Relaxed structures: KNa2VSe4

Films of KNa2VSe4 with (100) faces were cut to different thicknesses. Each has the bulk's composition, and bare surfaces. Indices refer to the conventional cell of the ordered crystal (I-42m). The in-plane lattice was held at the bulk's, and all atoms relaxed.

The (100) surface of KNa2VSe4 (I-42m), 3.7 Å film, relaxed in HSE06 (VASP):
8
Lattice="7.4708 0 0 0 8.5566 0 0 0 15.6722" pbc="T T F"
Se 5.028 1.348 6.529
Se 2.443 7.208 6.529
V 3.735 0 7.836
Na 0 1.566 7.836
K 3.735 4.278 7.836
Na 0 6.99 7.836
Se 2.443 1.348 9.144
Se 5.028 7.208 9.144

The (100) surface of KNa2VSe4 (I-42m), 3.7 Å film, relaxed in PBEsol (VASP):
8
Lattice="7.4515 0 0 0 8.2685 0 0 0 15.6722" pbc="T T F"
Se 5.024 1.343 6.515
Se 2.428 6.925 6.515
V 3.726 0 7.836
Na 0 1.57 7.836
K 3.726 4.134 7.836
Na 0 6.698 7.836
Se 2.428 1.343 9.158
Se 5.024 6.925 9.158

The (100) surface of KNa2VSe4 (I-42m), 3.7 Å film, relaxed in r2SCAN (VASP):
8
Lattice="7.4504 0 0 0 8.4524 0 0 0 15.6722" pbc="T T F"
Se 5.026 1.353 6.517
Se 2.425 7.1 6.517
V 3.725 0 7.836
Na 0 1.564 7.836
K 3.725 4.226 7.836
Na 0 6.889 7.836
Se 2.425 1.353 9.156
Se 5.026 7.1 9.156

The (100) surface of KNa2VSe4 (I-42m), 7.5 Å film, relaxed in HSE06 (VASP):
16
Lattice="7.4708 0 0 0 8.5566 0 0 0 19.3981" pbc="T T F"
Se 4.654 1.529 6.334
Se 2.817 7.028 6.334
V 3.735 0 7.662
K 3.735 4.278 7.796
Na 6.79 1.634 8.262
Na 0.681 6.923 8.262
Se 2.074 0.952 8.988
Se 5.397 7.605 8.988
Se 5.809 3.327 10.41
Se 1.662 5.23 10.41
Na 3.055 2.644 11.136
Na 4.416 5.912 11.136
K 0 0 11.602
V 0 4.278 11.736
Se 0.918 2.75 13.064
Se 6.553 5.807 13.064

The (100) surface of KNa2VSe4 (I-42m), 7.5 Å film, relaxed in PBEsol (VASP):
16
Lattice="7.4515 0 0 0 8.2685 0 0 0 19.3981" pbc="T T F"
Se 4.657 1.526 6.292
Se 2.794 6.743 6.292
V 3.726 0 7.633
K 3.726 4.134 7.898
Na 6.777 1.614 8.21
Na 0.675 6.655 8.21
Se 2.067 0.973 8.957
Se 5.385 7.296 8.957
Se 5.793 3.161 10.441
Se 1.659 5.107 10.441
Na 3.051 2.521 11.188
Na 4.4 5.748 11.188
K 0 0 11.5
V 0 4.134 11.765
Se 0.931 2.608 13.106
Se 6.52 5.66 13.106

The (100) surface of KNa2VSe4 (I-42m), 7.5 Å film, relaxed in r2SCAN (VASP):
16
Lattice="7.4504 0 0 0 8.4524 0 0 0 19.3981" pbc="T T F"
Se 4.671 1.533 6.309
Se 2.779 6.919 6.309
V 3.725 0 7.638
K 3.725 4.226 7.829
Na 6.775 1.624 8.252
Na 0.675 6.828 8.252
Se 2.065 0.971 8.975
Se 5.386 7.482 8.975
Se 5.79 3.255 10.423
Se 1.661 5.197 10.423
Na 3.05 2.602 11.146
Na 4.401 5.851 11.146
K 0 0 11.569
V 0 4.226 11.76
Se 0.946 2.693 13.089
Se 6.504 5.759 13.089

The (100) surface of KNa2VSe4 (I-42m), 11.2 Å film, relaxed in HSE06 (VASP):
24
Lattice="7.4708 0 0 0 8.5566 0 0 0 23.1239" pbc="T T F"
Se 4.623 1.56 6.402
Se 2.848 6.997 6.402
V 3.735 0 7.729
Na 6.948 1.568 8.019
Na 0.523 6.988 8.019
K 3.735 4.278 8.132
Se 2.123 0.961 9.091
Se 5.348 7.595 9.091
Se 6.097 3.014 10.283
Se 1.374 5.542 10.283
K 0 0 11.562
Na 3.735 1.862 11.562
V 0 4.278 11.562
Na 3.735 6.694 11.562
Se 1.374 3.014 12.841
Se 6.097 5.542 12.841
Se 5.348 0.961 14.033
Se 2.123 7.595 14.033
K 3.735 4.278 14.992
Na 0.523 1.568 15.105
Na 6.948 6.988 15.105
V 3.735 0 15.395
Se 2.848 1.56 16.722
Se 4.623 6.997 16.722

The (100) surface of KNa2VSe4 (I-42m), 11.2 Å film, relaxed in PBEsol (VASP):
24
Lattice="7.4515 0 0 0 8.2685 0 0 0 23.1239" pbc="T T F"
Se 4.621 1.558 6.407
Se 2.831 6.71 6.407
V 3.726 0 7.752
Na 6.955 1.557 7.98
Na 0.496 6.712 7.98
K 3.726 4.134 8.216
Se 2.111 0.969 9.113
Se 5.341 7.299 9.113
Se 6.07 2.866 10.28
Se 1.382 5.402 10.28
K 0 0 11.562
Na 3.726 1.781 11.562
V 0 4.134 11.562
Na 3.726 6.487 11.562
Se 1.382 2.866 12.844
Se 6.07 5.402 12.844
Se 5.341 0.969 14.011
Se 2.111 7.299 14.011
K 3.726 4.134 14.908
Na 0.496 1.557 15.144
Na 6.955 6.712 15.144
V 3.726 0 15.372
Se 2.831 1.558 16.717
Se 4.621 6.71 16.717

The (100) surface of KNa2VSe4 (I-42m), 11.2 Å film, relaxed in r2SCAN (VASP):
24
Lattice="7.4504 0 0 0 8.4524 0 0 0 23.1239" pbc="T T F"
Se 4.643 1.559 6.394
Se 2.807 6.894 6.394
V 3.725 0 7.728
Na 6.954 1.562 8.012
Na 0.496 6.891 8.012
K 3.725 4.226 8.147
Se 2.118 0.982 9.102
Se 5.333 7.471 9.102
Se 6.066 2.955 10.275
Se 1.384 5.497 10.275
K 0 0 11.562
Na 3.725 1.832 11.562
V 0 4.226 11.562
Na 3.725 6.621 11.562
Se 1.384 2.955 12.849
Se 6.066 5.497 12.849
Se 5.333 0.982 14.022
Se 2.118 7.471 14.022
K 3.725 4.226 14.977
Na 0.496 1.562 15.112
Na 6.954 6.891 15.112
V 3.725 0 15.396
Se 2.807 1.559 16.73
Se 4.643 6.894 16.73
